Relaxed structures: NaBiAsBr

One point defect at a time was put into NaBiAsBr: As vacancy; Br vacancy; Bi vacancy. The perfect cell has 28 atoms. Its lattice was held, and the atoms relaxed.

NaBiAsBr (R3m), relaxed in r2SCAN+D3(BJ) (VASP):
{"group": "R3m", "cell": {"a": 4.113, "c": 22.832}, "sites": [["As", "3a", 0, 0, 0.4954], ["Bi", "3a", 0, 0, 0.7636], ["Br", "3a", 0, 0, 0.9872], ["Na", "3a", 0, 0, 0.2537]]}

A neutral As vacancy in NaBiAsBr (R3m), 28-atom cell, spin-polarized, relaxed in r2SCAN+D3(BJ) (VASP):
{"group": "R3", "cell": {"a": 10.881, "c": 22.832}, "sites": [["As", "9b", 0.0486, 0.2386, 0.6015], ["As", "9b", 0.145, 0.7187, 0.9339], ["Bi", "3a", 0, 0, 0.6671], ["Bi", "9b", 0.0504, 0.2398, 0.3327], ["Bi", "9b", 0.1546, 0.7101, 0.6588], ["Br", "3a", 0, 0, 0.4424], ["Br", "9b", 0.0516, 0.2388, 0.1064], ["Br", "9b", 0.1445, 0.7116, 0.4444], ["Na", "3a", 0, 0, 0.174], ["Na", "9b", 0.0477, 0.2465, 0.8415], ["Na", "9b", 0.1421, 0.7143, 0.1755]]}

A neutral As vacancy in NaBiAsBr (R3m), 28-atom cell, spin-polarized, relaxed in PBE+D3(BJ) (VASP):
{"group": "R3", "cell": {"a": 10.91, "c": 22.576}, "sites": [["As", "9b", 0.0531, 0.812, 0.3047], ["As", "9b", 0.1439, 0.4279, 0.6372], ["Bi", "3a", 0, 0, 0.9033], ["Bi", "9b", 0.0427, 0.8238, 0.5787], ["Bi", "9b", 0.1442, 0.4262, 0.9045], ["Br", "3a", 0, 0, 0.1303], ["Br", "9b", 0.043, 0.8089, 0.7955], ["Br", "9b", 0.1444, 0.4282, 0.1325], ["Na", "3a", 0, 0, 0.3961], ["Na", "9b", 0.0488, 0.8093, 0.062], ["Na", "9b", 0.1358, 0.424, 0.3954]]}

A neutral Br vacancy in NaBiAsBr (R3m), 28-atom cell, spin-polarized, relaxed in r2SCAN+D3(BJ) (VASP):
{"group": "R3", "cell": {"a": 10.881, "c": 22.832}, "sites": [["As", "3a", 0, 0, 0.503], ["As", "9b", 0.0459, 0.2342, 0.173], ["As", "9b", 0.1455, 0.7179, 0.5016], ["Bi", "3a", 0, 0, 0.2389], ["Bi", "9b", 0.0469, 0.222, 0.9027], ["Bi", "9b", 0.1423, 0.714, 0.2343], ["Br", "9b", 0.0515, 0.246, 0.6785], ["Br", "9b", 0.1382, 0.7191, 0.014], ["Na", "3a", 0, 0, 0.7412], ["Na", "9b", 0.0485, 0.2376, 0.4121], ["Na", "9b", 0.139, 0.719, 0.7521]]}

A neutral Br vacancy in NaBiAsBr (R3m), 28-atom cell, spin-polarized, relaxed in PBE+D3(BJ) (VASP) (doubtful):
{"group": "R3", "cell": {"a": 10.91, "c": 22.576}, "sites": [["As", "3a", 0, 0, 0.4976], ["As", "9b", 0.0504, 0.811, 0.1657], ["As", "9b", 0.1427, 0.4331, 0.4932], ["Bi", "3a", 0, 0, 0.7591], ["Bi", "9b", 0.0478, 0.8096, 0.4313], ["Bi", "9b", 0.1574, 0.4443, 0.7631], ["Br", "9b", 0.0519, 0.8049, 0.6539], ["Br", "9b", 0.1394, 0.4208, 0.9894], ["Na", "3a", 0, 0, 0.2576], ["Na", "9b", 0.0502, 0.809, 0.9155], ["Na", "9b", 0.1435, 0.4292, 0.2538]]}

A neutral Bi vacancy in NaBiAsBr (R3m), 28-atom cell, spin-polarized, relaxed in r2SCAN+D3(BJ) (VASP):
{"group": "R3", "cell": {"a": 10.881, "c": 22.832}, "sites": [["As", "3a", 0, 0, 0.2208], ["As", "9b", 0.0488, 0.2453, 0.8848], ["As", "9b", 0.1406, 0.7124, 0.2199], ["Bi", "9b", 0.0465, 0.2408, 0.6177], ["Bi", "9b", 0.1432, 0.7189, 0.9514], ["Br", "3a", 0, 0, 0.7258], ["Br", "9b", 0.0489, 0.2381, 0.3951], ["Br", "9b", 0.1449, 0.7192, 0.726], ["Na", "3a", 0, 0, 0.4618], ["Na", "9b", 0.0529, 0.2357, 0.1246], ["Na", "9b", 0.1425, 0.7104, 0.4605]]}

A neutral Bi vacancy in NaBiAsBr (R3m), 28-atom cell, spin-polarized, relaxed in PBE+D3(BJ) (VASP) (doubtful):
{"group": "R3", "cell": {"a": 10.91, "c": 22.576}, "sites": [["As", "3a", 0, 0, 0.0652], ["As", "9b", 0.0484, 0.8092, 0.7326], ["As", "9b", 0.1482, 0.4368, 0.0665], ["Bi", "9b", 0.0548, 0.8087, 0.0011], ["Bi", "9b", 0.1398, 0.4216, 0.3338], ["Br", "3a", 0, 0, 0.5615], ["Br", "9b", 0.0469, 0.8088, 0.2273], ["Br", "9b", 0.1439, 0.4291, 0.5595], ["Na", "3a", 0, 0, 0.8239], ["Na", "9b", 0.0443, 0.8081, 0.4922], ["Na", "9b", 0.1435, 0.4309, 0.8255]]}
